Computed properties of MnSnN2 (P3m1)

The starting structure is that of GaN (P6_3mc), with Ga replaced by equal parts of Mn and Sn in one ordered arrangement.

Method
VASP relaxed the cell in rev-vdW-DF2, with PBE PAW potentials (N, Mn_pv, Sn_d), a 520 eV cutoff, Gaussian smearing of 0.1 eV. That geometry also served for r2SCAN+rVV10 (VASP).

Computing times, on virtual CPUs of a shared server
Method | k-points | One run
rev-vdW-DF2 (VASP) | 13×13×5 | 3.1 min on 1 CPU
r2SCAN+rVV10 (VASP) | 13×13×5 | 4.6 min on 2 CPUs
One run is the wall time to compute the 4-atom cell from scratch, at fixed geometry with those k-points, plus any analysis of its bands, orbitals and charges, which differs between methods.

A machine-learned potential finds that this structure, once disturbed, distorts and gains at least 10 meV per atom. The density of states is a broadened average over interpolated bands, and can be 20% or more from the value at the Fermi level itself. The formation energy's elemental references include antiferromagnetic fcc Mn. Bulk MnSnN2 was computed with parallel spins. At its relaxed geometry under PBEsol, the lower of two antiparallel starts ends within 15 meV per magnetic atom, so the true order is left open.

Structure
data_MnSnN2
_symmetry_space_group_name_H-M 'P3m1'
_symmetry_Int_Tables_number 156
_cell_length_a 3.15
_cell_length_b 3.15
_cell_length_c 6.852
_cell_angle_alpha 90
_cell_angle_beta 90
_cell_angle_gamma 120
loop_
_atom_site_label
_atom_site_fract_x
_atom_site_fract_y
_atom_site_fract_z
N1 0.3333 0.6667 0.9609
N2 0 0 0.2918
Mn1 0 0 0.0255
Sn1 0.3333 0.6667 0.4718

Properties
Property | Method and value
Formation energy (eV/atom) | rev-vdW-DF2 gives 0.049
Spin moment per atom (μB) | rev-vdW-DF2 gives 0.59, r2SCAN+rVV10 gives 0.72
Volume per atom (Å³) | rev-vdW-DF2 gives 14.72
Density of states at E_F (states/eV per atom) | rev-vdW-DF2 gives 0.44, r2SCAN+rVV10 gives 0.24

It has no band gap in rev-vdW-DF2, and the states at the Fermi level are mainly Mn d.

Stability
In rev-vdW-DF2 it is unstable against its elements.